Computed properties of PbGe3O8 (P2)

This crystal was modelled from PbO2 (Pbcn) by replacing 75% of the Pb by Ge in an ordered pattern.

VASP relaxed the cell in r2SCAN, with PBE PAW potentials (O, Ge_d, Pb_d), a 520 eV cutoff, Gaussian smearing of 0.02 eV. That geometry also served for the hybrid HSE06 (VASP). A copy was also relaxed with PBEsol (VASP).

Computing times, on virtual CPUs of a shared Intel Xeon server
Method | k-points | One run
r2SCAN (VASP) | 5×4×5 | 3.3 min on 2 CPUs
PBEsol (VASP) | 5×4×5 | 2.6 min on 1 CPU
SCAN (VASP) | 5×4×5 | 4.7 min on 1 CPU
TM (VASP) | 5×4×5 | 86 s on 4 CPUs
PBEsol0 (VASP) | 3×2×3 | 3.5 min on 12 CPUs
HSE06 (VASP) | 3×2×3 | 4.1 min on 12 CPUs
One run is the wall time to compute the 12-atom cell from scratch, at fixed geometry with those k-points, plus any analysis of its bands, orbitals and charges, which differs between methods.

Spin-orbit coupling is left out of the properties listed below, though the crystal holds Pb.

The crystal is monoclinic (P2). Its primitive cell in POSCAR format:
PbGe3O8
1.0
4.5085 0 -0.1006
0 5.4964 0
-0.1087 0 4.9615
O Ge Pb
8 3 1
Direct
0.2404 0.1295 0.0706
0.7587 0.894 0.8873
0.2556 0.3896 0.5706
0.6964 0.5957 0.4396
0.7444 0.3896 0.9294
0.3036 0.5957 0.0604
0.7596 0.1295 0.4294
0.2413 0.894 0.6127
0 0.1722 0.75
0.5 0.3386 0.25
0.5 0.649 0.75
0 0.8225 0.25

Ge has 6 O at 1.83 to 2.01 Å; Pb has 6 O at 2.10 to 2.21 Å.

Property | r2SCAN | HSE06 | PBEsol
Band gap (eV) | 1.36 | 2.51 | 0.73
Formation energy (eV/atom) | −1.562 | n/a | −1.495
Volume per atom (Å³) | 10.24 | n/a | 10.30
Bulk modulus (GPa) | 222 | n/a | 202
Harmonic-mean electron mass (m_e) | 0.180 | n/a | 0.145
Shear modulus (GPa) | 98 | n/a | 87

In r2SCAN the gap is nearly direct; the valence edge is mainly O p; the conduction edge is mainly Ge s, O s and Pb s. The hybrid PBEsol0 in the program VASP disagrees on the band gap, giving 3.15 eV.

At 0 K, PBEsol finds no imaginary vibration at the zone centre. Its r2SCAN energy of mixing from PbO2 and GeO2 in the Pbcn structure is +59 meV/atom.